Relaxed structures: Pt2Pd4GeSi2

In Pt2Pd4GeSi2, one Pt atom in 8 (4-fold site) was replaced by Fe, Ni or Zn. All runs used one cell of 36 atoms, in which the atoms and the lattice relaxed.

Fe substituting for Pt (4-fold site) in Pt2Pd4GeSi2 (Amm2), 1 in 8, spin-polarized, relaxed in PBE:
{"group": "Amm2", "cell": {"a": 11.222, "b": 7.201, "c": 13.231}, "sites": [["Fe", "2a", 0, 0, 0.6361], ["Ge", "4d", 0, 0.2474, 0.5038], ["Ge", "4e", 0.5, 0.2488, 0.2515], ["Pd", "4c", 0.137, 0, 0.434], ["Pd", "4c", 0.1387, 0, 0.9341], ["Pd", "4c", 0.3612, 0, 0.1814], ["Pd", "4c", 0.3625, 0, 0.6832], ["Pd", "8f", 0.1999, 0.2454, 0.5968], ["Pd", "8f", 0.2943, 0.249, 0.3409], ["Pt", "2a", 0, 0, 0.1384], ["Pt", "2b", 0.5, 0, 0.3875], ["Pt", "2b", 0.5, 0, 0.8866], ["Pt", "4d", 0, 0.2404, 0.8015], ["Pt", "4e", 0.5, 0.2499, 0.0544], ["Si", "4c", 0.16, 0, 0.7491], ["Si", "4c", 0.1635, 0, 0.2528], ["Si", "4c", 0.3361, 0, 0.5029], ["Si", "4c", 0.3367, 0, 0.0016]]}

Ni substituting for Pt (4-fold site) in Pt2Pd4GeSi2 (Amm2), 1 in 8, relaxed in PBE:
{"group": "Amm2", "cell": {"a": 11.202, "b": 7.169, "c": 13.283}, "sites": [["Ge", "4d", 0, 0.2461, 0.5041], ["Ge", "4e", 0.5, 0.2479, 0.2515], ["Ni", "2a", 0, 0, 0.6355], ["Pd", "4c", 0.1371, 0, 0.433], ["Pd", "4c", 0.1394, 0, 0.9356], ["Pd", "4c", 0.36, 0, 0.1804], ["Pd", "4c", 0.3631, 0, 0.6829], ["Pd", "8f", 0.197, 0.2411, 0.5984], ["Pd", "8f", 0.2934, 0.2497, 0.3394], ["Pt", "2a", 0, 0, 0.1388], ["Pt", "2b", 0.5, 0, 0.3879], ["Pt", "2b", 0.5, 0, 0.8863], ["Pt", "4d", 0, 0.2382, 0.8019], ["Pt", "4e", 0.5, 0.2492, 0.0545], ["Si", "4c", 0.1585, 0, 0.7488], ["Si", "4c", 0.1631, 0, 0.2529], ["Si", "4c", 0.3361, 0, 0.5031], ["Si", "4c", 0.337, 0, 0.0016]]}

Zn substituting for Pt (4-fold site) in Pt2Pd4GeSi2 (Amm2), 1 in 8, relaxed in PBE:
{"group": "Amm2", "cell": {"a": 11.598, "b": 6.877, "c": 13.489}, "sites": [["Ge", "4d", 0, 0.2413, 0.9963], ["Ge", "4e", 0.5, 0.2366, 0.2456], ["Pd", "4c", 0.1374, 0, 0.4286], ["Pd", "4c", 0.1532, 0, 0.9407], ["Pd", "4c", 0.3482, 0, 0.1725], ["Pd", "4c", 0.3646, 0, 0.6779], ["Pd", "8f", 0.1825, 0.2251, 0.606], ["Pd", "8f", 0.3023, 0.2439, 0.3417], ["Pt", "2a", 0, 0, 0.1445], ["Pt", "2b", 0.5, 0, 0.3899], ["Pt", "2b", 0.5, 0, 0.878], ["Pt", "4d", 0, 0.2201, 0.8041], ["Pt", "4e", 0.5, 0.2435, 0.0535], ["Si", "4c", 0.1625, 0, 0.2519], ["Si", "4c", 0.1757, 0, 0.7603], ["Si", "4c", 0.3339, 0, 0.5004], ["Si", "4c", 0.3465, 0, 0.9961], ["Zn", "2a", 0, 0, 0.641]]}
